Relaxed structures: SnSSe

One point defect at a time was put into SnSSe: Se vacancy (site 1 of 3); Se vacancy (site 2 of 3); Se-on-Sn antisite (next to 6 Se). The perfect cell has 36 atoms. Its lattice was held, and the atoms relaxed.

SnSSe (P3m1), relaxed in PBE+D3(BJ) (VASP):
{"group": "P3m1", "cell": {"a": 3.752, "c": 17.877}, "sites": [["S", "1b", "1/3", "2/3", 0.5822], ["S", "1c", "2/3", "1/3", 0.4247], ["S", "1c", "2/3", "1/3", 0.7442], ["Se", "1b", "1/3", "2/3", 0.2529], ["Se", "1b", "1/3", "2/3", 0.906], ["Se", "1c", "2/3", "1/3", 0.0873], ["Sn", "1a", 0, 0, 0.3432], ["Sn", "1a", 0, 0, 0.663], ["Sn", "1a", 0, 0, 0.9965]]}

A neutral Se vacancy (site 1 of 3) in SnSSe (P3m1), 36-atom cell, relaxed in PBE+D3(BJ) (VASP):
35
Lattice="7.5043 0 0 -3.7521 6.4989 0 0 0 17.8774" pbc="T T T"
Sn 3.752 0.035 0.085
Sn 0 0.32 0.597
Se 3.752 2.218 1.644
Se -1.731 5.189 1.729
Se 1.731 5.189 1.729
S 1.864 0.967 4.529
S 5.64 0.967 4.529
S 0 4.176 4.55
S 3.752 4.223 4.558
Sn 1.875 3.133 6.008
Sn 5.63 3.133 6.008
Sn 0 6.376 5.969
Sn 3.752 6.381 6.005
S 3.752 2.042 7.432
S -1.864 5.315 7.444
S 1.864 5.315 7.444
S 0 2.043 7.455
S 1.884 1.11 10.272
S 5.62 1.11 10.272
S 0 4.354 10.283
S 3.752 4.361 10.267
Sn 0 0.033 11.717
Sn 3.752 0.04 11.737
Sn -1.876 3.28 11.737
Sn 1.876 3.28 11.737
Se 0 2.186 13.346
Se -1.874 5.462 13.345
Se 1.874 5.462 13.345
Se 3.752 2.222 13.36
Se 0 4.391 16.245
Se 1.877 1.174 16.367
Se 5.628 1.174 16.367
Se 3.752 4.84 16.366
Sn 2.029 3.404 17.709
Sn 5.475 3.404 17.709

A neutral Se vacancy (site 2 of 3) in SnSSe (P3m1), 36-atom cell, relaxed in PBE+D3(BJ) (VASP):
35
Lattice="7.5043 0 0 -3.7521 6.4989 0 0 0 17.8774" pbc="T T T"
Sn 7.346 0.086 0.048
Sn 1.718 3.336 0.048
Sn 5.47 3.336 0.043
Se 1.709 5.507 1.641
Se 3.605 2.231 1.654
Se -0.16 2.254 1.666
Se -2.009 5.504 1.654
S 1.932 1.046 4.587
S 5.684 1.038 4.582
S 0.063 4.299 4.582
S 3.815 4.292 4.574
Sn -1.809 3.206 6.026
Sn 1.942 3.207 6.035
Sn -3.687 6.456 6.035
Sn 0.07 6.454 6.039
S 0.058 2.128 7.477
S 3.826 2.116 7.479
S -1.799 5.37 7.479
S 1.96 5.362 7.487
S 1.904 1.062 10.26
S 4.109 4.122 10.341
S 5.707 1.011 10.365
S 0.098 4.293 10.365
Sn 2.068 3.315 11.536
Sn 3.788 6.293 11.536
Sn 0.033 6.475 11.793
Sn -1.635 3.105 12.323
Se 3.454 2.157 13.434
Se 1.908 5.393 13.364
Se -2.021 5.672 13.434
Se 1.672 1.196 16.291
Se 5.476 1.18 16.269
Se -0.164 4.408 16.269
Se 3.602 4.414 16.303
Sn 3.584 0.093 17.874

A neutral Se-on-Sn antisite (next to 6 Se) in SnSSe (P3m1), 36-atom cell, relaxed in PBE+D3(BJ) (VASP):
{"group": "P3m1", "cell": {"a": 7.504, "c": 17.877}, "sites": [["S", "1b", "1/3", "2/3", 0.2546], ["S", "1b", "1/3", "2/3", 0.5761], ["S", "1c", "2/3", "1/3", 0.4173], ["S", "3d", 0.1668, 0.3337, 0.4173], ["S", "3d", 0.3332, 0.1666, 0.2553], ["S", "3d", 0.3338, 0.1669, 0.576], ["Se", "1a", 0, 0, 0.0033], ["Se", "1b", "1/3", "2/3", 0.9131], ["Se", "1c", "2/3", "1/3", 0.0932], ["Se", "1c", "2/3", "1/3", 0.7486], ["Se", "3d", 0.1638, 0.3275, 0.0934], ["Se", "3d", 0.1666, 0.3332, 0.7479], ["Se", "3d", 0.3279, 0.1639, 0.9129], ["Sn", "1a", 0, 0, 0.3365], ["Sn", "1a", 0, 0, 0.6574], ["Sn", "3d", 0.0002, 0.5001, 0.6577], ["Sn", "3d", 0.5, 0.0001, 0.0033], ["Sn", "3d", 0.5001, 0.0002, 0.3363]]}
